Relaxed structures: Y3Te2S2

One point defect at a time was put into Y3Te2S2: Y vacancy (next to 4 S and 2 Te); Y vacancy (next to 3 S and 3 Te). The perfect cell has 35 atoms. Its lattice was held, and the atoms relaxed.

Y3Te2S2 (P-1), relaxed in r2SCAN:
{"group": "P-1", "cell": {"a": 4.034, "b": 6.967, "c": 7.37, "alpha": 82.27, "beta": 90.0, "gamma": 73.17}, "sites": [["S", "2i", 0.37, 0.2599, 0.0956], ["Te", "2i", 0.1176, 0.7646, 0.3793], ["Y", "1a", 0, 0, 0], ["Y", "2i", 0.2403, 0.5195, 0.7615]]}

Y3Te2S2 (started in P-1), relaxed in PBEsol (doubtful: it relaxed to a cell whose proportions differ from the given one's by over 8%):
{"group": "C2/m", "cell": {"a": 13.142, "b": 3.966, "c": 7.248, "beta": 98.06}, "sites": [["S", "4i", 0.1291, 0.5, 0.9004], ["Te", "4i", 0.1148, 0, 0.3832], ["Y", "2a", 0, 0, 0], ["Y", "4i", 0.2421, 0, 0.7627]]}

A neutral Y vacancy (next to 4 S and 2 Te) in Y3Te2S2 (P-1), 35-atom cell, relaxed in r2SCAN:
{"group": "P-1", "cell": {"a": 9.436, "b": 10.801, "c": 10.927, "alpha": 67.61, "beta": 72.42, "gamma": 82.15}, "sites": [["S", "2i", 0.0075, 0.279, 0.8076], ["S", "2i", 0.2073, 0.9334, 0.77], ["S", "2i", 0.2084, 0.4663, 0.4207], ["S", "2i", 0.39, 0.1326, 0.3829], ["S", "2i", 0.4045, 0.669, 0.0182], ["Te", "2i", 0.0681, 0.8363, 0.4753], ["Te", "2i", 0.1337, 0.3741, 0.1189], ["Te", "2i", 0.2648, 0.0327, 0.0767], ["Te", "2i", 0.3248, 0.5694, 0.7298], ["Te", "2i", 0.4685, 0.239, 0.6752], ["Y", "2i", 0.0544, 0.5399, 0.6464], ["Y", "2i", 0.1339, 0.6805, 0.9519], ["Y", "2i", 0.1987, 0.1972, 0.6061], ["Y", "2i", 0.2531, 0.7417, 0.244], ["Y", "2i", 0.347, 0.8634, 0.5494], ["Y", "2i", 0.4015, 0.4011, 0.1984], ["Y", "2i", 0.4572, 0.9405, 0.8535]]}

A neutral Y vacancy (next to 4 S and 2 Te) in Y3Te2S2 (P-1), 35-atom cell, relaxed in PBEsol (doubtful: it relaxed to a cell whose proportions differ from the given one's by over 8%):
{"group": "P-1", "cell": {"a": 9.289, "b": 10.63, "c": 10.745, "alpha": 67.62, "beta": 72.43, "gamma": 82.26}, "sites": [["S", "2i", 0.0099, 0.2777, 0.81], ["S", "2i", 0.2046, 0.9334, 0.7715], ["S", "2i", 0.2109, 0.4678, 0.421], ["S", "2i", 0.3882, 0.1321, 0.3816], ["S", "2i", 0.4073, 0.6695, 0.019], ["Te", "2i", 0.0663, 0.8406, 0.4764], ["Te", "2i", 0.1358, 0.369, 0.1178], ["Te", "2i", 0.2616, 0.0365, 0.0762], ["Te", "2i", 0.3263, 0.5644, 0.7289], ["Te", "2i", 0.4681, 0.2431, 0.6756], ["Y", "2i", 0.0515, 0.5411, 0.6469], ["Y", "2i", 0.1376, 0.6776, 0.952], ["Y", "2i", 0.1992, 0.1978, 0.6056], ["Y", "2i", 0.2503, 0.7431, 0.2445], ["Y", "2i", 0.3484, 0.8618, 0.5505], ["Y", "2i", 0.4011, 0.4011, 0.1992], ["Y", "2i", 0.4566, 0.942, 0.8527]]}

A neutral Y vacancy (next to 3 S and 3 Te) in Y3Te2S2 (P-1), 35-atom cell, relaxed in r2SCAN:
34
Lattice="-5.6235 2.0169 -7.3045 7.713 2.0169 -7.287 1.0448 -8.0678 -7.2957" pbc="T T T"
Te 4.331 -4.037 -19.161
Te 0.893 -4.043 -17.376
S 3.862 -1.926 -15.212
Y 2.198 -4.028 -14.685
Y 2.094 0.048 -14.594
S 0.27 -6.049 -13.932
S 0.254 -2.022 -13.944
S 0.24 2.03 -13.92
S 7.002 -4.024 -13.729
Y 5.322 -5.993 -12.905
Y 5.32 -2.068 -12.89
Y -1.371 -4.072 -12.769
Y -1.365 0.013 -12.839
Te 3.242 -4.034 -11.858
Te -3.394 -2.002 -11.859
Te 3.261 -0.02 -11.82
Te -0.155 -4.091 -10.052
Te 6.505 -2.011 -10.046
Te -0.149 -0.007 -10.049
Y 4.485 -4.033 -9.055
Y -2.158 -2.118 -9.085
Y 4.528 0.118 -9.085
Y -2.185 2.007 -9.046
S 2.904 -6.04 -7.988
S 2.897 -2.006 -7.969
S -3.759 -0.029 -7.984
S 2.81 1.925 -7.919
Y 1.03 -8.008 -7.298
Y 0.991 -4.102 -7.345
Y 1.048 -0.045 -7.283
S -0.806 -2.035 -6.63
Y -2.428 0.02 -5.463
Te 2.239 0.011 -4.525
Te -1.195 0.061 -2.748

A neutral Y vacancy (next to 3 S and 3 Te) in Y3Te2S2 (P-1), 35-atom cell, relaxed in PBEsol (doubtful: it relaxed to a cell whose proportions differ from the given one's by over 8%):
34
Lattice="-5.5431 1.983 -7.1851 7.5984 1.983 -7.1646 1.0277 -7.9319 -7.1749" pbc="T T T"
Te 4.244 -3.97 -18.797
Te 0.933 -3.974 -17.121
S 3.803 -1.91 -14.991
Y 2.14 -3.961 -14.421
Y 2.059 0.038 -14.352
S 0.273 -5.948 -13.675
S 0.256 -1.982 -13.681
S 0.238 2 -13.658
S 6.897 -3.96 -13.486
Y 5.203 -5.894 -12.685
Y 5.212 -2.031 -12.677
Y -1.374 -3.995 -12.587
Y -1.38 0.011 -12.638
Te 3.142 -3.961 -11.619
Te -3.394 -1.972 -11.638
Te 3.176 -0.018 -11.599
Te -0.155 -4.068 -9.902
Te 6.459 -1.965 -9.909
Te -0.099 -0.019 -9.92
Y 4.459 -3.96 -8.901
Y -2.109 -2.078 -8.927
Y 4.478 0.11 -8.917
Y -2.112 1.969 -8.901
S 2.859 -5.942 -7.887
S 2.846 -1.976 -7.873
S -3.709 -0.022 -7.878
S 2.771 1.914 -7.821
Y 1.025 -7.887 -7.165
Y 0.987 -4.022 -7.225
Y 1.034 -0.034 -7.171
S -0.786 -2.005 -6.499
Y -2.402 0.015 -5.395
Te 2.149 0.011 -4.42
Te -1.168 0.099 -2.708
